Magnetic moments of Nd3Ni2Sn7 (Cmmm)

The starting structure is Materials Project mp-1101908.

VASP relaxed the atoms and the lattice in PBE, with PBE PAW potentials (Ni_pv, Sn_d, Nd_3), a 520 eV cutoff, Gaussian smearing of 0.1 eV and 6×6×6 k-points along the computed cell's own vectors. The spins are collinear and spin–orbit coupling is left out, so no moment has an orbital part. An atom's moment is the part within a sphere round it, so the atoms' moments needn't add up to the cell's.

Computing times, on virtual CPUs of a shared server
Method | k-points | Work | Runs | Total CPU time
PBE (VASP) | 6×6×6 | 1 cell of 12 atoms, relaxed | 6 | 11 h
A total includes any relaxation, mostly from another method's geometry, and further runs for band edges, spin states, other properties or references, whose cells and meshes can differ.

The 4f electrons of Nd are frozen in the core, as in Nd³⁺, so no computed moment includes theirs. By Hund's rules the free ion has 3.27 μB, from spin and orbit together, and a crystal's field can lower that. The PBE formation energy is against the pure elements, each relaxed by the same method, and has no fitted corrections. In a test on known compounds, such values lay typically 0.05 eV per atom from measured enthalpies, and over 0.18 in one case of ten. It doesn't show whether the crystal is stable against other compounds.

Property | Method and value
Net spin moment of the 12-atom cell, without the 4f electrons of Nd | PBE gives 0.00 μB
Formation energy | PBE gives −0.571 eV/atom
Volume | PBE gives 24.37 Å³ per atom

In PBE the state given has no atom with a moment of 0.1 μB or more, and no gap or one of under 0.1 eV. Its spins started with sizes of 1.5 μB on Ni. The crystal was first relaxed from a start with parallel spins, and two other patterns of signs were then tried at that geometry. Both ended with much the same moments as the first. An order that wasn't tried may lie lower. The relaxation kept the symmetry of the atoms and their starting spins. Any distortions of under 0.02 Å were then averaged out.

The crystal is orthorhombic, Cmmm (No. 65), with a = 4.623 Å, b = 27.583 Å, c = 4.586 Å. These and the sites are of the conventional cell, and the computed one has 12 atoms.

Element | Site | Position | Spin moment in PBE, without the 4f electrons of Nd (μB)
Ni | 4j | 0, 0.3715, 1/2 | 0.00
Sn | 2a | 0, 0, 0 | 0.00
Sn | 4i | 0, 0.4102, 0 | 0.00
Sn | 4j | 0, 0.0903, 1/2 | 0.00
Sn | 4j | 0, 0.2813, 1/2 | 0.00
Nd | 2c | 0, 1/2, 1/2 | 0.00
Nd | 4i | 0, 0.1850, 0 | 0.00